Magnetic moments of Na2ScCoF7 (C2/m)

The starting structure is that of Na2MgScF7 (Imma), with Mg replaced by Co.

VASP relaxed the atoms and the lattice in PBE+U, with PBE PAW potentials (F, Na_pv, Sc_sv, Co), a 520 eV cutoff, Gaussian smearing of 0.05 eV, U = 3.32 eV on Co d and 4×4×4 k-points along the computed cell's own vectors. r2SCAN was run once at that geometry, with no U, from the same starting spins. The spins are collinear and spin–orbit coupling is left out, so no moment has an orbital part. An atom's moment is the part within a sphere round it, so the atoms' moments needn't add up to the cell's. In a test, such moments on V to Ni lay typically 0.2 to 0.4 μB from measured ordered moments. In a test, a search of spin orders like the one below ended with antiparallel spins for three in four known antiferromagnets, and with parallel ones for seven in eight ferromagnets.

Computing times, on virtual CPUs of a shared Intel Xeon server
Method | k-points | Work | Runs | Total CPU time
PBE+U (VASP) | 4×4×4 | 1 cell of 22 atoms, relaxed | 11 | 30 h
r2SCAN (VASP) | 4×4×4 | 1 cell of 22 atoms, fixed geometry | 1 | 10 h
A total includes any relaxation, mostly from another method's geometry, and further runs for band edges, spin states, other properties or references, whose cells and meshes can differ.

The relaxed crystal lies within 0.1 Å of the higher symmetry Imma. In a test of crystals so near a higher symmetry, about one in twenty had stopped over 1 meV per atom short of its minimum. The PBE+U formation energy is against the pure elements, each relaxed by the same method but with no U on Co. It includes the fitted corrections of Wang et al. (2021) that the Materials Project uses: −0.462 eV for each F and −1.638 eV for each Co. In a test on known compounds, such values lay typically 0.05 eV per atom from measured enthalpies, and over 0.18 in one case of ten. It doesn't show whether the crystal is stable against other compounds.

The crystal is monoclinic (C2/m). Its 22-atom cell in POSCAR format:
Na2ScCoF7
1.0
-3.7378 5.3627 3.8473
3.7192 -5.3627 3.8292
3.7378 5.3627 -3.8473
F Na Sc Co
14 4 2 2
Direct
0.3283 0.7352 0.595
0.6403 0.7352 0.9069
0.0523 0.6407 0.8203
0.3204 0.2317 0.678
0.3205 0.6407 0.0884
0.0538 0.2317 0.4113
0.9462 0.7683 0.5887
0.6795 0.3593 0.9116
0.6796 0.7683 0.322
0.9477 0.3593 0.1797
0.0891 0.8385 0.2494
0.6717 0.2648 0.405
0.3597 0.2648 0.0931
0.9109 0.1615 0.7506
0.5 0 0.5
0 0 0
0.5 0.5 0.5
0.5 0 0
0 0.5 0.5
0.5 0.5 0
0 0 0.5
0 0.5 0

Spin moments in μB, in the same order of atoms:
PBE+U: 0.00 0.00 −0.02 0.02 −0.02 0.02 0.02 −0.02 0.02 −0.02 0.00 0.00 0.00 0.00 0.00 0.00 0.00 0.00 0.00 0.00 2.79 −2.78
r2SCAN: 0.00 0.00 −0.03 0.03 −0.03 0.03 0.03 −0.03 0.03 −0.03 0.00 0.00 0.00 0.00 0.00 0.00 0.00 0.00 0.00 0.00 2.76 −2.75

Property | Method and value
Net spin moment of the 22-atom cell | PBE+U gives 0.00 μB, r2SCAN gives 0.00 μB
Formation energy | PBE+U gives −3.308 eV/atom
Volume | PBE+U gives 13.95 Å³ per atom

In PBE+U the state given has antiparallel spins that cancel, and a gap at the computed k-points. Its spins started with sizes of 4 μB on Co. The crystal was first relaxed from a start with parallel spins, and one other pattern of signs was then tried at that geometry. That lay 20 meV per atom of Co below the first state, so it was relaxed in its turn and is the one given. The first had parallel spins, with a net moment of 6.00 μB for this cell. An order that wasn't tried may lie lower. The relaxation kept the symmetry of the atoms and their starting spins. Any distortions of under 0.02 Å were then averaged out. The crystal started in the space group Imma and ended in C2/m. That change may belong to this one state at 0 K, and need not be seen in a sample.